Relaxed structures: Ga2AlN3

One point defect at a time was put into Ga2AlN3: N vacancy (site 1 of 3); Ga vacancy (site 1 of 2). The perfect cell has 36 atoms. Its lattice was held, and the atoms relaxed.

Ga2AlN3 (Cc), relaxed in r2SCAN+D4:
{"group": "Cc", "cell": {"a": 9.437, "b": 5.45, "c": 5.997, "beta": 121.63}, "sites": [["Al", "4a", 0.4169, 0.0819, 0.0015], ["Ga", "4a", 0.084, 0.0839, 0.9994], ["Ga", "4a", 0.2504, 0.4154, 0.5032], ["N", "4a", 0.1202, 0.4198, 0.1229], ["N", "4a", 0.2968, 0.0785, 0.6298], ["N", "4a", 0.4566, 0.4091, 0.1182]]}

A neutral N vacancy (site 1 of 3) in Ga2AlN3 (Cc), 36-atom cell, relaxed in r2SCAN:
35
Lattice="-3.1553 0 5.1197 6.3154 0 5.1226 -4.7353 8.2032 -0.0015" pbc="T T T"
N -0.785 0.493 1.946
N -2.311 3.172 1.921
N -3.98 5.896 1.898
Ga -3.94 7.734 2.54
Al -0.779 2.279 2.554
Ga -2.382 5.001 2.568
N 2.378 2.223 4.525
N -3.886 2.344 4.476
N -0.812 2.294 4.465
N -2.412 4.929 4.51
N 0.797 5.048 4.5
N -5.581 5.051 4.453
N -7.127 7.723 4.53
N -3.889 7.761 4.497
Al 2.409 0.425 5.115
Ga -0.782 0.459 5.114
Ga 5.423 0.484 5.072
Al -2.349 3.171 5.128
Ga 0.781 3.202 5.125
Ga 3.965 3.205 5.099
Ga -3.96 5.913 5.113
Al 2.345 5.927 5.118
Ga -0.862 6.001 5.068
N 2.369 0.423 7.016
N -2.386 3.153 7.03
N -0.752 5.905 7.049
N -0.722 0.426 7.091
N 0.796 3.228 7.076
N -3.946 5.958 7.082
Al -3.906 7.742 7.635
Ga -0.779 2.277 7.697
Ga 2.395 2.285 7.664
Ga -2.354 5 7.674
Al 0.789 5.021 7.669
Ga -0.768 7.733 7.7

A neutral N vacancy (site 1 of 3) in Ga2AlN3 (Cc), 36-atom cell, relaxed in PBEsol:
35
Lattice="-3.1573 0 5.1278 6.3132 0 5.127 -4.7353 8.2042 0.0004" pbc="T T T"
N -0.789 0.489 1.942
N -2.316 3.174 1.925
N -3.978 5.898 1.902
Ga -3.942 7.734 2.545
Al -0.78 2.278 2.556
Ga -2.383 5.003 2.574
N 2.376 2.227 4.528
N -3.894 2.337 4.484
N -0.812 2.292 4.47
N -2.41 4.939 4.516
N -5.579 5.05 4.462
N 0.794 5.047 4.503
N -7.128 7.725 4.537
N -3.893 7.76 4.503
Al 2.409 0.425 5.12
Ga -0.783 0.459 5.124
Ga 5.421 0.476 5.075
Al -2.351 3.173 5.135
Ga 0.779 3.201 5.131
Ga 3.962 3.205 5.107
Ga -3.961 5.916 5.125
Al 2.346 5.927 5.123
Ga -0.856 6.006 5.075
N 2.368 0.424 7.026
N -2.387 3.155 7.04
N -0.729 0.427 7.1
N 0.793 3.225 7.082
N -0.757 5.909 7.056
N -3.95 5.957 7.094
Ga -0.782 2.278 7.708
Ga 2.389 2.284 7.674
Ga -2.357 5.001 7.684
Al 0.787 5.021 7.678
Al -3.909 7.744 7.662
Ga -0.772 7.735 7.712

A neutral N vacancy (site 1 of 3) in Ga2AlN3 (Cc), 36-atom cell, relaxed in r2SCAN+D4:
35
Lattice="-3.1455 0 5.1064 6.2917 0 5.1069 -4.7186 8.1751 -0.0002" pbc="T T T"
N -0.784 0.491 1.938
N -2.303 3.162 1.915
N -3.967 5.876 1.894
Al -0.776 2.271 2.547
Ga -3.927 7.707 2.533
Ga -2.375 4.983 2.563
N -5.564 5.035 4.442
N 2.368 2.215 4.512
N -3.874 2.335 4.464
N -0.81 2.285 4.452
N -2.405 4.913 4.498
N 0.791 5.032 4.486
N -7.105 7.697 4.52
N -3.877 7.734 4.485
Al 2.404 0.42 5.099
Ga -0.779 0.457 5.103
Ga 5.398 0.482 5.054
Al -2.341 3.159 5.115
Ga 0.777 3.191 5.111
Ga 3.95 3.195 5.084
Ga -3.948 5.894 5.102
Al 2.335 5.907 5.103
Ga -0.862 5.985 5.052
N 2.36 0.421 6.996
N -2.378 3.142 7.012
N -0.751 5.886 7.027
N -0.72 0.424 7.074
N 0.792 3.217 7.055
N -3.934 5.939 7.065
Ga 2.385 2.276 7.641
Al 0.784 5.004 7.647
Al -3.892 7.715 7.624
Ga -0.778 2.269 7.677
Ga -2.347 4.983 7.652
Ga -0.767 7.707 7.68

A neutral Ga vacancy (site 1 of 2) in Ga2AlN3 (Cc), 36-atom cell, spin-polarized, relaxed in r2SCAN:
35
Lattice="-3.1553 0 5.1197 6.3154 0 5.1226 -4.7353 8.2032 -0.0015" pbc="T T T"
N -0.651 0.579 1.892
N -2.329 3.178 1.929
N -3.972 5.881 1.894
Ga -3.94 7.715 2.533
Al -0.8 2.309 2.572
Ga -2.374 5.006 2.567
N 2.365 2.243 4.501
N -3.907 2.304 4.487
N -0.824 2.314 4.465
N -5.548 5.033 4.463
N -2.373 4.973 4.514
N 0.82 5.03 4.495
N -3.9 7.756 4.472
N -0.827 7.769 4.455
N -7.102 7.704 4.688
Ga -0.759 0.47 5.081
Al 2.374 0.45 5.093
Ga 5.492 0.463 5.096
Al -2.368 3.186 5.124
Ga 0.786 3.195 5.127
Ga 3.953 3.191 5.105
Ga -3.95 5.929 5.126
Ga -0.787 5.947 5.113
Al 2.372 5.882 5.107
N -0.74 0.439 7.045
N 2.19 0.519 6.956
N -2.406 3.169 7.023
N -0.752 5.748 7.011
N 0.79 3.236 7.076
N -3.956 5.961 7.075
Ga -0.795 2.28 7.671
Ga 2.393 2.274 7.674
Ga -2.377 5.022 7.682
Al 0.817 5.022 7.696
Al -3.943 7.734 7.68

A neutral Ga vacancy (site 1 of 2) in Ga2AlN3 (Cc), 36-atom cell, spin-polarized, relaxed in PBEsol:
35
Lattice="-3.1573 0 5.1278 6.3132 0 5.127 -4.7353 8.2042 0.0004" pbc="T T T"
N -0.65 0.577 1.894
N -2.334 3.179 1.932
N -3.969 5.882 1.9
Ga -3.945 7.716 2.536
Al -0.802 2.306 2.575
Ga -2.374 5.007 2.571
N 2.363 2.248 4.501
N -3.913 2.304 4.494
N -0.824 2.312 4.472
N -5.547 5.032 4.472
N -2.375 4.977 4.519
N 0.816 5.029 4.501
N -3.905 7.755 4.478
N -0.827 7.768 4.465
N -7.104 7.708 4.7
Ga -0.766 0.468 5.086
Al 2.37 0.452 5.103
Ga 5.496 0.462 5.105
Al -2.369 3.187 5.13
Ga 0.784 3.195 5.131
Ga 3.95 3.192 5.111
Ga -3.952 5.93 5.134
Ga -0.789 5.946 5.129
Al 2.371 5.888 5.112
N 2.186 0.523 6.964
N -2.406 3.171 7.033
N -0.756 5.748 7.021
N -0.743 0.442 7.055
N 0.786 3.233 7.08
N -3.958 5.958 7.084
Ga -0.798 2.281 7.68
Ga 2.389 2.269 7.683
Ga -2.376 5.026 7.694
Al 0.812 5.024 7.706
Al -3.94 7.734 7.694

A neutral Ga vacancy (site 1 of 2) in Ga2AlN3 (Cc), 36-atom cell, spin-polarized, relaxed in r2SCAN+D4:
35
Lattice="-3.1455 0 5.1064 6.2917 0 5.1069 -4.7186 8.1751 -0.0002" pbc="T T T"
N -0.656 0.572 1.888
N -2.322 3.168 1.924
N -3.958 5.861 1.888
Ga -3.928 7.688 2.527
Al -0.8 2.3 2.566
Ga -2.366 4.989 2.561
N -0.826 7.742 4.441
N 2.355 2.235 4.489
N -3.894 2.296 4.476
N -0.822 2.306 4.453
N -5.529 5.016 4.452
N -2.365 4.957 4.504
N 0.815 5.012 4.484
N -3.887 7.729 4.461
N -7.079 7.677 4.666
Al 2.366 0.448 5.079
Ga -0.759 0.468 5.064
Ga 5.471 0.461 5.079
Al -2.361 3.175 5.112
Ga 0.782 3.184 5.114
Ga 3.938 3.18 5.09
Ga -3.938 5.909 5.113
Ga -0.786 5.929 5.102
Al 2.362 5.863 5.09
N 2.189 0.512 6.939
N -0.74 0.437 7.023
N -2.399 3.159 7.006
N -0.752 5.739 6.996
N 0.785 3.225 7.057
N -3.945 5.94 7.057
Ga -0.794 2.271 7.651
Ga 2.384 2.265 7.653
Ga -2.37 5.006 7.663
Al 0.812 5.008 7.675
Al -3.93 7.707 7.659
